Relaxed structures: Pb2HgO2Cl2

Films of Pb2HgO2Cl2 with (110) faces were cut to different thicknesses. Each has the bulk's composition, and bare surfaces. The in-plane lattice was held at the bulk's, and all atoms relaxed.

Pb2HgO2Cl2 (C2/m), relaxed in PBEsol (Quantum ESPRESSO):
{"group": "C2/m", "cell": {"a": 11.802, "b": 3.883, "c": 7.939, "beta": 123.89}, "sites": [["Cl", "4i", 0.0599, 0.5, 0.3369], ["Hg", "2a", 0, 0, 0], ["O", "4i", 0.1916, 0, 0.0632], ["Pb", "4i", 0.1756, 0, 0.7535]]}

The (110) surface of Pb2HgO2Cl2 (C2/m), 3.7 Å film, relaxed in r2SCAN (VASP):
7
Lattice="6.2653 0.0522 0 -2.1745 6.7905 0 0 0 16.1616" pbc="T T F"
Cl 1.834 2.466 7.031
Pb 4.463 0.957 7.182
O 1 5.98 7.73
Hg -0.936 6.047 8.081
O 3.394 6.167 8.432
Pb 2.106 4.399 8.98
Cl 4.735 2.889 9.131

The (110) surface of Pb2HgO2Cl2 (C2/m), 3.7 Å film, relaxed in PBEsol (Quantum ESPRESSO):
7
Lattice="6.2105 0.0924 0 -2.1112 6.702 0 0 0 16.1616" pbc="T T F"
Cl 1.831 2.401 7.061
Pb 4.408 0.987 7.187
O 1.023 5.904 7.698
Hg -0.888 5.975 8.081
O 3.411 6.138 8.464
Pb 2.137 4.353 8.974
Cl 4.715 2.939 9.101

The (110) surface of Pb2HgO2Cl2 (C2/m), 7.3 Å film, relaxed in r2SCAN (VASP):
14
Lattice="6.2653 0.0522 0 -2.1745 6.7905 0 0 0 19.8242" pbc="T T F"
Cl 3.875 5.935 5.798
Pb 4.565 0.746 7.229
O 1.104 5.817 7.751
Hg -0.808 6.084 8.302
Pb 2.347 4.218 8.733
O 3.528 6.44 8.931
Cl -0.641 3.214 9.212
Cl 2.183 1.347 10.612
O 2.105 4.963 10.893
Pb 5.46 0.395 11.091
Hg 0.176 5.266 11.522
O -1.736 5.534 12.073
Pb 3.243 3.866 12.596
Cl 1.758 5.467 14.026

The (110) surface of Pb2HgO2Cl2 (C2/m), 7.3 Å film, relaxed in PBEsol (Quantum ESPRESSO):
14
Lattice="6.2105 0.0924 0 -2.1112 6.702 0 0 0 19.8242" pbc="T T F"
Cl 3.975 6.412 5.756
Pb 4.44 0.893 7.346
O 1.118 5.754 7.702
Hg -0.774 6.018 8.263
Pb 2.326 4.187 8.751
O 3.531 6.38 8.922
Cl -0.608 3.18 9.236
Cl 2.166 1.34 10.588
O 2.126 4.935 10.902
Pb 5.443 0.425 11.074
Hg 0.221 5.204 11.561
O -1.671 5.468 12.122
Pb 3.328 3.719 12.478
Cl 1.682 4.903 14.068

The (110) surface of Pb2HgO2Cl2 (C2/m), 7.3 Å film, relaxed in HSE06 (VASP):
14
Lattice="6.3031 0.0683 0 -2.1711 6.9129 0 0 0 19.8242" pbc="T T F"
Cl 3.954 6.275 5.719
Pb 4.581 0.761 7.258
O 1.129 5.945 7.754
Hg -0.809 6.18 8.232
Pb 2.286 4.33 8.762
O 3.584 6.565 8.903
Cl -0.521 3.348 9.155
Cl 2.083 1.301 10.669
O 2.11 5.065 10.921
Pb 5.579 0.387 11.062
Hg 0.2 5.382 11.592
O -1.738 5.618 12.07
Pb 3.285 3.957 12.566
Cl 1.741 5.356 14.105

The (110) surface of Pb2HgO2Cl2 (C2/m), 11.0 Å film, relaxed in r2SCAN (VASP):
21
Lattice="6.2653 0.0522 0 -2.1745 6.7905 0 0 0 23.4867" pbc="T T F"
Cl 1.523 1.921 6.636
Pb 4.137 1.049 7.517
O 0.951 5.846 7.543
Hg -0.986 6.124 8.072
Pb 2.092 4.264 8.7
O 3.394 6.374 8.8
Cl -0.692 3.382 9.578
Cl 2.753 1.203 10.058
O 2.197 5.044 11.049
Pb 5.498 0.297 11.052
Hg 0.303 5.304 11.743
Pb 3.548 3.572 12.435
O -1.591 5.563 12.437
Cl 0.028 2.614 13.429
Cl 3.473 0.435 13.909
O 3.478 4.285 14.687
Pb -1.486 6.343 14.787
Hg 1.593 4.483 15.415
O -0.345 4.761 15.944
Pb 4.909 2.819 15.969
Cl 1.258 1.895 16.851

The (110) surface of Pb2HgO2Cl2 (C2/m), 11.0 Å film, relaxed in PBEsol (Quantum ESPRESSO):
21
Lattice="6.2105 0.0924 0 -2.1112 6.702 0 0 0 23.4867" pbc="T T F"
Cl 1.527 1.962 6.701
Pb 4.084 1.1 7.578
O 0.962 5.803 7.567
Hg -0.941 6.056 8.124
Pb 2.087 4.217 8.732
O 3.403 6.316 8.83
Cl -0.685 3.307 9.605
Cl 2.729 1.237 10.084
Pb 5.425 0.352 11.067
O 2.204 4.998 11.066
Hg 0.335 5.247 11.743
Pb 3.567 3.533 12.419
O -1.534 5.497 12.421
Cl 0.052 2.556 13.402
Cl 3.466 0.486 13.881
O 3.477 4.271 14.657
Pb -1.417 6.278 14.755
Hg 1.612 4.439 15.363
Pb 4.908 2.785 15.909
O -0.292 4.692 15.92
Cl 1.254 1.831 16.786

The (110) surface of Pb2HgO2Cl2 (C2/m), 11.0 Å film, relaxed in HSE06 (VASP):
21
Lattice="6.3031 0.0683 0 -2.1711 6.9129 0 0 0 23.4867" pbc="T T F"
Cl 1.64 1.922 6.616
Pb 4.165 1.017 7.49
O 0.981 5.956 7.569
Hg -0.956 6.224 8.078
Pb 2.116 4.368 8.701
O 3.468 6.467 8.797
Cl -0.596 3.484 9.552
Cl 2.869 1.248 10.023
Pb 5.517 0.26 11.018
O 2.207 5.169 11.046
Hg 0.318 5.404 11.743
O -1.571 5.639 12.441
Pb 3.593 3.703 12.469
Cl -0.062 2.647 13.463
Cl 3.403 0.411 13.934
O 3.471 4.409 14.69
Pb -1.481 6.44 14.786
Hg 1.592 4.584 15.409
O -0.346 4.851 15.918
Pb 4.945 2.946 15.997
Cl 1.166 1.973 16.871
